Relaxed structures: Na2PtC2

One point defect at a time was put into Na2PtC2: Na vacancy; Pt vacancy. The perfect cell has 30 atoms. Its lattice was held, and the atoms relaxed.

A neutral Na vacancy in Na2PtC2 (P-3m1), 30-atom cell, spin-polarized, relaxed in r2SCAN (VASP):
{"group": "P31m", "cell": {"a": 7.759, "c": 10.371}, "sites": [["C", "3c", 0, 0.3322, 0.3124], ["C", "3c", 0, 0.3344, 0.19], ["C", "3c", 0, 0.3435, 0.6903], ["C", "3c", 0, 0.3525, 0.8122], ["Na", "1a", 0, 0, 0.1306], ["Na", "2b", "1/3", "2/3", 0.1397], ["Na", "2b", "1/3", "2/3", 0.6383], ["Na", "3c", 0, 0.668, 0.3733], ["Na", "3c", 0, 0.6926, 0.8455], ["Pt", "3c", 0, 0.3352, 0.5017], ["Pt", "3c", 0, 0.3449, 0.0009]]}

A neutral Na vacancy in Na2PtC2 (P-3m1), 30-atom cell, spin-polarized, relaxed in PBE (VASP):
{"group": "P31m", "cell": {"a": 7.909, "c": 10.41}, "sites": [["C", "3c", 0, 0.3345, 0.1901], ["C", "3c", 0, 0.3352, 0.3127], ["C", "3c", 0, 0.3475, 0.6903], ["C", "3c", 0, 0.3524, 0.8125], ["Na", "1a", 0, 0, 0.127], ["Na", "2b", "1/3", "2/3", 0.138], ["Na", "2b", "1/3", "2/3", 0.6369], ["Na", "3c", 0, 0.673, 0.3763], ["Na", "3c", 0, 0.6918, 0.8448], ["Pt", "3c", 0, 0.3404, 0.5017], ["Pt", "3c", 0, 0.3431, 0.0011]]}

A neutral Pt vacancy in Na2PtC2 (P-3m1), 30-atom cell, relaxed in r2SCAN (VASP):
{"group": "P-31m", "cell": {"a": 7.759, "c": 10.371}, "sites": [["C", "2e", 0, 0, 0.1891], ["C", "2e", 0, 0, 0.3107], ["C", "4h", "1/3", "2/3", 0.189], ["C", "4h", "1/3", "2/3", 0.3108], ["Na", "6k", 0, 0.3178, 0.8653], ["Na", "6k", 0, 0.3335, 0.3631], ["Pt", "1b", 0, 0, 0.5], ["Pt", "2c", "1/3", "2/3", 0], ["Pt", "2d", "1/3", "2/3", 0.5]]}

A neutral Pt vacancy in Na2PtC2 (P-3m1), 30-atom cell, relaxed in PBE (VASP):
{"group": "P-31m", "cell": {"a": 7.909, "c": 10.41}, "sites": [["C", "2e", 0, 0, 0.1889], ["C", "2e", 0, 0, 0.3108], ["C", "4h", "1/3", "2/3", 0.1889], ["C", "4h", "1/3", "2/3", 0.3109], ["Na", "6k", 0, 0.3163, 0.866], ["Na", "6k", 0, 0.334, 0.364], ["Pt", "1b", 0, 0, 0.5], ["Pt", "2c", "1/3", "2/3", 0], ["Pt", "2d", "1/3", "2/3", 0.5]]}
